Relaxed structures: TiMnO3

One point defect at a time was put into TiMnO3: Ti vacancy; Mn-on-Ti antisite; Mn vacancy. The perfect cell has 40 atoms. Its lattice was held, and the atoms relaxed.

A neutral Ti vacancy in TiMnO3 (R3c), 40-atom cell, spin-polarized, relaxed in PBEsol (VASP):
{"group": "R3", "cell": {"a": 10.205, "c": 13.825}, "sites": [["Mn", "3a", 0, 0, 0.1414], ["Mn", "3a", 0, 0, 0.667], ["Mn", "9b", 0.1648, 0.8312, 0.97], ["Mn", "9b", 0.1732, 0.8243, 0.4811], ["O", "9b", 0.0012, 0.3464, 0.758], ["O", "9b", 0.0058, 0.8178, 0.0818], ["O", "9b", 0.0076, 0.6507, 0.2415], ["O", "9b", 0.0118, 0.8519, 0.7387], ["O", "9b", 0.0228, 0.1646, 0.2511], ["O", "9b", 0.1515, 0.456, 0.585], ["O", "9b", 0.1671, 0.008, 0.5929], ["O", "9b", 0.1703, 0.1621, 0.4173], ["Ti", "3a", 0, 0, 0.3564], ["Ti", "9b", 0.1622, 0.3388, 0.6875], ["Ti", "9b", 0.1706, 0.343, 0.1885]]}

A neutral Mn-on-Ti antisite in TiMnO3 (R3c), 40-atom cell, spin-polarized, relaxed in PBEsol (VASP):
{"group": "R3", "cell": {"a": 10.205, "c": 13.825}, "sites": [["Mn", "3a", 0, 0, 0.141], ["Mn", "3a", 0, 0, 0.645], ["Mn", "3a", 0, 0, 0.8524], ["Mn", "9b", 0.165, 0.3356, 0.9783], ["Mn", "9b", 0.1696, 0.3416, 0.4752], ["O", "9b", 0.0033, 0.1837, 0.5841], ["O", "9b", 0.0059, 0.8183, 0.0855], ["O", "9b", 0.0088, 0.6567, 0.2506], ["O", "9b", 0.01, 0.3191, 0.0844], ["O", "9b", 0.0171, 0.8541, 0.7475], ["O", "9b", 0.0173, 0.1614, 0.2524], ["O", "9b", 0.1688, 0.4898, 0.587], ["O", "9b", 0.1753, 0.1538, 0.4156], ["Ti", "3a", 0, 0, 0.3535], ["Ti", "9b", 0.1654, 0.8303, 0.1888], ["Ti", "9b", 0.1681, 0.3376, 0.6867]]}

A neutral Mn vacancy in TiMnO3 (R3c), 40-atom cell, spin-polarized, relaxed in PBEsol (VASP):
39
Lattice="0 -5.892 -4.6085 -5.1026 2.946 -4.6085 5.1026 2.946 -4.6085" pbc="T T T"
Mn -0.018 -0.014 -11.934
O 0.651 -1.409 -10.376
O -1.559 0.117 -10.348
O 0.881 1.29 -10.349
Mn -2.591 -1.468 -9.597
Mn 2.552 -1.509 -9.574
Mn -0.004 2.97 -9.572
Ti -0.015 -0.026 -8.909
O -3.211 -2.859 -8.08
O 1.898 -2.936 -8.064
O 4.116 -1.314 -8.068
O 1.641 -0.208 -8.058
O -3.436 -0.114 -8.061
O 1.603 3.098 -8.071
O -0.904 4.204 -8.1
O -0.931 -1.427 -8.009
O -0.683 1.495 -8.027
Mn 2.513 1.466 -7.236
Mn 0.024 -2.961 -7.133
Mn -2.57 1.465 -7.13
Ti -2.583 -1.467 -6.623
Ti 2.551 -1.496 -6.642
Ti 0.03 2.919 -6.615
O 0.876 -1.823 -5.861
O -2.042 0.166 -5.85
O 0.632 -4.324 -5.823
O 3.184 0.019 -5.751
O 1.097 1.711 -5.768
O -1.656 2.748 -5.757
O -1.615 -2.756 -5.682
O -4.119 1.667 -5.74
O 3.493 2.759 -5.745
Ti -0.034 -2.822 -4.303
Ti 2.477 1.379 -4.321
Ti -2.461 1.474 -4.304
O -0.715 -1.427 -3.363
O 1.69 0.007 -3.347
O -0.868 1.458 -3.339
Ti -0.035 -0.013 -2.098
